Relaxed structures: Mg4Pt5Al

One point defect at a time was put into Mg4Pt5Al: Pt-on-Mg antisite (site 1 of 2); Mg-on-Al antisite; Mg-on-Pt antisite (site 1 of 3). The perfect cell has 40 atoms. Its lattice was held, and the atoms relaxed.

Mg4Pt5Al (P4/mmm), relaxed in r2SCAN+D3(BJ):
{"group": "P4/mmm", "cell": {"a": 2.923, "c": 17.524}, "sites": [["Al", "1b", 0, 0, 0.5], ["Mg", "2g", 0, 0, 0.1005], ["Mg", "2g", 0, 0, 0.3018], ["Pt", "1c", 0.5, 0.5, 0], ["Pt", "2h", 0.5, 0.5, 0.2016], ["Pt", "2h", 0.5, 0.5, 0.4102]]}

A neutral Pt-on-Mg antisite (site 1 of 2) in Mg4Pt5Al (P4/mmm), 40-atom cell, relaxed in r2SCAN:
{"group": "I4mm", "cell": {"a": 5.88, "c": 35.326}, "sites": [["Al", "2a", 0, 0, 0.2503], ["Al", "2a", 0, 0, 0.75], ["Al", "4b", 0, 0.5, 0.2502], ["Mg", "2a", 0, 0, 0.1517], ["Mg", "2a", 0, 0, 0.3487], ["Mg", "2a", 0, 0, 0.4493], ["Mg", "2a", 0, 0, 0.5501], ["Mg", "2a", 0, 0, 0.6518], ["Mg", "2a", 0, 0, 0.8488], ["Mg", "2a", 0, 0, 0.9489], ["Mg", "4b", 0, 0.5, 0.0502], ["Mg", "4b", 0, 0.5, 0.1514], ["Mg", "4b", 0, 0.5, 0.3488], ["Mg", "4b", 0, 0.5, 0.4493], ["Pt", "2a", 0, 0, 0.0507], ["Pt", "8c", 0.2495, 0.2495, 0.602], ["Pt", "8c", 0.2496, 0.2496, 0.999], ["Pt", "8c", 0.2496, 0.2496, 0.2058], ["Pt", "8c", 0.25, 0.25, 0.3986], ["Pt", "8c", 0.25, 0.25, 0.7946]]}

A neutral Pt-on-Mg antisite (site 1 of 2) in Mg4Pt5Al (P4/mmm), 40-atom cell, relaxed in PBEsol:
{"group": "I4mm", "cell": {"a": 5.845, "c": 35.486}, "sites": [["Al", "2a", 0, 0, 0.2502], ["Al", "2a", 0, 0, 0.75], ["Al", "4b", 0, 0.5, 0.2501], ["Mg", "2a", 0, 0, 0.1516], ["Mg", "2a", 0, 0, 0.3488], ["Mg", "2a", 0, 0, 0.4494], ["Mg", "2a", 0, 0, 0.5501], ["Mg", "2a", 0, 0, 0.6517], ["Mg", "2a", 0, 0, 0.8488], ["Mg", "2a", 0, 0, 0.949], ["Mg", "4b", 0, 0.5, 0.0502], ["Mg", "4b", 0, 0.5, 0.1514], ["Mg", "4b", 0, 0.5, 0.3488], ["Mg", "4b", 0, 0.5, 0.4494], ["Pt", "2a", 0, 0, 0.0507], ["Pt", "8c", 0.2492, 0.2492, 0.9992], ["Pt", "8c", 0.2497, 0.2497, 0.2058], ["Pt", "8c", 0.2499, 0.2499, 0.6017], ["Pt", "8c", 0.2499, 0.2499, 0.3987], ["Pt", "8c", 0.25, 0.25, 0.2946]]}

A neutral Pt-on-Mg antisite (site 1 of 2) in Mg4Pt5Al (P4/mmm), 40-atom cell, relaxed in r2SCAN+D3(BJ):
{"group": "I4mm", "cell": {"a": 5.845, "c": 35.047}, "sites": [["Al", "2a", 0, 0, 0.2503], ["Al", "2a", 0, 0, 0.7501], ["Al", "4b", 0, 0.5, 0.2502], ["Mg", "2a", 0, 0, 0.1516], ["Mg", "2a", 0, 0, 0.3489], ["Mg", "2a", 0, 0, 0.4491], ["Mg", "2a", 0, 0, 0.5501], ["Mg", "2a", 0, 0, 0.6518], ["Mg", "2a", 0, 0, 0.8488], ["Mg", "2a", 0, 0, 0.949], ["Mg", "4b", 0, 0.5, 0.0502], ["Mg", "4b", 0, 0.5, 0.1514], ["Mg", "4b", 0, 0.5, 0.3488], ["Mg", "4b", 0, 0.5, 0.4493], ["Pt", "2a", 0, 0, 0.0506], ["Pt", "8c", 0.2492, 0.2492, 0.602], ["Pt", "8c", 0.2496, 0.2496, 0.2055], ["Pt", "8c", 0.2498, 0.2498, 0.8987], ["Pt", "8c", 0.25, 0.25, 0.4989], ["Pt", "8c", 0.25, 0.25, 0.295]]}

A neutral Mg-on-Al antisite in Mg4Pt5Al (P4/mmm), 40-atom cell, relaxed in r2SCAN:
{"group": "I4/mmm", "cell": {"a": 5.88, "c": 35.326}, "sites": [["Al", "2b", 0, 0, 0.5], ["Al", "4c", 0, 0.5, 0], ["Mg", "2a", 0, 0, 0], ["Mg", "4e", 0, 0, 0.0986], ["Mg", "4e", 0, 0, 0.1999], ["Mg", "4e", 0, 0, 0.3003], ["Mg", "4e", 0, 0, 0.4002], ["Mg", "8g", 0, 0.5, 0.0994], ["Mg", "8g", 0, 0.5, 0.1998], ["Pt", "8f", 0.25, 0.25, 0.25], ["Pt", "16m", 0.2465, 0.2465, 0.4542], ["Pt", "16m", 0.2493, 0.2493, 0.1493]]}

A neutral Mg-on-Al antisite in Mg4Pt5Al (P4/mmm), 40-atom cell, relaxed in PBEsol:
{"group": "I4/mmm", "cell": {"a": 5.845, "c": 35.486}, "sites": [["Al", "2b", 0, 0, 0.5], ["Al", "4c", 0, 0.5, 0], ["Mg", "2a", 0, 0, 0], ["Mg", "4e", 0, 0, 0.0985], ["Mg", "4e", 0, 0, 0.1999], ["Mg", "4e", 0, 0, 0.3003], ["Mg", "4e", 0, 0, 0.4003], ["Mg", "8g", 0, 0.5, 0.0993], ["Mg", "8g", 0, 0.5, 0.1998], ["Pt", "8f", 0.25, 0.25, 0.25], ["Pt", "16m", 0.2466, 0.2466, 0.4542], ["Pt", "16m", 0.2493, 0.2493, 0.1493]]}

A neutral Mg-on-Al antisite in Mg4Pt5Al (P4/mmm), 40-atom cell, relaxed in r2SCAN+D3(BJ):
{"group": "I4/mmm", "cell": {"a": 5.845, "c": 35.047}, "sites": [["Al", "2b", 0, 0, 0.5], ["Al", "4c", 0, 0.5, 0], ["Mg", "2a", 0, 0, 0], ["Mg", "4e", 0, 0, 0.0987], ["Mg", "4e", 0, 0, 0.1999], ["Mg", "4e", 0, 0, 0.3003], ["Mg", "4e", 0, 0, 0.4002], ["Mg", "8g", 0, 0.5, 0.0995], ["Mg", "8g", 0, 0.5, 0.1998], ["Pt", "8f", 0.25, 0.25, 0.25], ["Pt", "16m", 0.2468, 0.2468, 0.454], ["Pt", "16m", 0.2494, 0.2494, 0.1494]]}

A neutral Mg-on-Pt antisite (site 1 of 3) in Mg4Pt5Al (P4/mmm), 40-atom cell, relaxed in r2SCAN:
{"group": "I4/mmm", "cell": {"a": 5.88, "c": 35.326}, "sites": [["Al", "8f", 0.25, 0.25, 0.25], ["Mg", "2b", 0, 0, 0.5], ["Mg", "16m", 0.2422, 0.2422, 0.0534], ["Mg", "16m", 0.248, 0.248, 0.3476], ["Pt", "2a", 0, 0, 0], ["Pt", "4c", 0, 0.5, 0], ["Pt", "4e", 0, 0, 0.104], ["Pt", "4e", 0, 0, 0.2055], ["Pt", "4e", 0, 0, 0.2939], ["Pt", "4e", 0, 0, 0.4], ["Pt", "8g", 0, 0.5, 0.1028], ["Pt", "8g", 0, 0.5, 0.2058]]}

A neutral Mg-on-Pt antisite (site 1 of 3) in Mg4Pt5Al (P4/mmm), 40-atom cell, relaxed in PBEsol:
{"group": "I4/mmm", "cell": {"a": 5.845, "c": 35.486}, "sites": [["Al", "8f", 0.25, 0.25, 0.25], ["Mg", "2a", 0, 0, 0], ["Mg", "16m", 0.2424, 0.2424, 0.4467], ["Mg", "16m", 0.2481, 0.2481, 0.1523], ["Pt", "2b", 0, 0, 0.5], ["Pt", "4c", 0, 0.5, 0], ["Pt", "4e", 0, 0, 0.1002], ["Pt", "4e", 0, 0, 0.206], ["Pt", "4e", 0, 0, 0.2945], ["Pt", "4e", 0, 0, 0.3961], ["Pt", "8g", 0, 0.5, 0.1028], ["Pt", "8g", 0, 0.5, 0.2058]]}

A neutral Mg-on-Pt antisite (site 1 of 3) in Mg4Pt5Al (P4/mmm), 40-atom cell, relaxed in r2SCAN+D3(BJ):
{"group": "I4/mmm", "cell": {"a": 5.845, "c": 35.047}, "sites": [["Al", "8f", 0.25, 0.25, 0.25], ["Mg", "2b", 0, 0, 0.5], ["Mg", "16m", 0.2423, 0.2423, 0.0532], ["Mg", "16m", 0.2479, 0.2479, 0.3478], ["Pt", "2a", 0, 0, 0], ["Pt", "4c", 0, 0.5, 0], ["Pt", "4e", 0, 0, 0.1039], ["Pt", "4e", 0, 0, 0.2051], ["Pt", "4e", 0, 0, 0.2942], ["Pt", "4e", 0, 0, 0.4001], ["Pt", "8g", 0, 0.5, 0.1027], ["Pt", "8g", 0, 0.5, 0.2055]]}
